Relaxed structures: MoB2

Films of MoB2 with (11-20) faces were cut to different thicknesses. Each has the bulk's composition, and bare surfaces. The in-plane lattice was held at the bulk's, and all atoms relaxed.

The (11-20) surface of MoB2 (P6/mmm), 4.5 Å film, relaxed in r2SCAN (VASP):
9
Lattice="3.3142 0 0 0 5.2388 0 0 0 16.0206" pbc="T T F"
B 1.657 0.861 6.465
B 1.657 4.378 6.465
Mo 0 2.619 6.658
Mo 0 0 8.01
B 1.657 1.717 8.01
B 1.657 3.522 8.01
Mo 0 2.619 9.362
B 1.657 0.861 9.556
B 1.657 4.378 9.556

The (11-20) surface of MoB2 (P6/mmm), 4.5 Å film, relaxed in PBEsol (GPAW):
9
Lattice="3.2747 0 0 0 5.2303 0 0 0 16.0206" pbc="T T F"
B 1.637 0.862 6.467
B 1.637 4.368 6.467
Mo 0 2.615 6.66
Mo 0 0 8.01
B 1.637 1.712 8.01
B 1.637 3.518 8.01
Mo 0 2.615 9.36
B 1.637 0.862 9.554
B 1.637 4.368 9.554

The (11-20) surface of MoB2 (P6/mmm), 7.6 Å film, relaxed in r2SCAN (VASP):
15
Lattice="3.3142 0 0 0 5.2388 0 0 0 19.0411" pbc="T T F"
B 1.657 0.843 6.436
B 1.657 4.395 6.436
Mo 0 2.619 6.652
Mo 0 0 8.032
B 1.657 1.733 7.976
B 1.657 3.506 7.976
B 1.657 0.882 9.521
Mo 0 2.619 9.521
B 1.657 4.357 9.521
Mo 0 0 11.01
B 1.657 1.733 11.065
B 1.657 3.506 11.065
Mo 0 2.619 12.389
B 1.657 0.843 12.605
B 1.657 4.395 12.605

The (11-20) surface of MoB2 (P6/mmm), 7.6 Å film, relaxed in PBEsol (GPAW):
15
Lattice="3.2747 0 0 0 5.2303 0 0 0 19.0411" pbc="T T F"
B 1.637 0.846 6.446
B 1.637 4.384 6.446
Mo 0 2.615 6.658
Mo 0 0 8.024
B 1.637 1.731 7.984
B 1.637 3.499 7.984
B 1.637 0.878 9.521
Mo 0 2.615 9.521
B 1.637 4.352 9.521
Mo 0 0 11.017
B 1.637 1.731 11.057
B 1.637 3.499 11.057
Mo 0 2.615 12.383
B 1.637 0.846 12.595
B 1.637 4.384 12.595

The (11-20) surface of MoB2 (P6/mmm), 13.6 Å film, relaxed in r2SCAN (VASP):
27
Lattice="3.3142 0 0 0 5.2388 0 0 0 25.0823" pbc="T T F"
B 1.657 0.844 6.418
B 1.657 4.394 6.418
Mo 0 2.619 6.652
Mo 0 0 8.021
B 1.657 1.735 7.96
B 1.657 3.504 7.96
B 1.657 0.879 9.498
Mo 0 2.619 9.505
B 1.657 4.36 9.498
Mo 0 0 11.031
B 1.657 1.747 11.018
B 1.657 3.492 11.018
B 1.657 0.875 12.541
Mo 0 2.619 12.541
B 1.657 4.364 12.541
Mo 0 0 14.051
B 1.657 1.747 14.064
B 1.657 3.492 14.064
B 1.657 0.879 15.584
Mo 0 2.619 15.577
B 1.657 4.36 15.584
Mo 0 0 17.062
B 1.657 1.735 17.123
B 1.657 3.504 17.123
Mo 0 2.619 18.43
B 1.657 0.844 18.665
B 1.657 4.394 18.665

The (11-20) surface of MoB2 (P6/mmm), 13.6 Å film, relaxed in PBEsol (GPAW):
27
Lattice="3.2747 0 0 0 5.2303 0 0 0 25.0823" pbc="T T F"
B 1.637 0.847 6.434
B 1.637 4.383 6.434
Mo 0 2.615 6.667
Mo 0 0 8.023
B 1.637 1.732 7.973
B 1.637 3.499 7.973
B 1.637 0.876 9.506
Mo 0 2.615 9.506
B 1.637 4.354 9.506
Mo 0 0 11.037
B 1.637 1.744 11.021
B 1.637 3.486 11.021
B 1.637 0.874 12.541
Mo 0 2.615 12.541
B 1.637 4.357 12.541
Mo 0 0 14.045
B 1.637 1.744 14.061
B 1.637 3.486 14.061
B 1.637 0.876 15.576
Mo 0 2.615 15.576
B 1.637 4.354 15.576
Mo 0 0 17.059
B 1.637 1.732 17.109
B 1.637 3.499 17.109
Mo 0 2.615 18.416
B 1.637 0.847 18.648
B 1.637 4.383 18.648
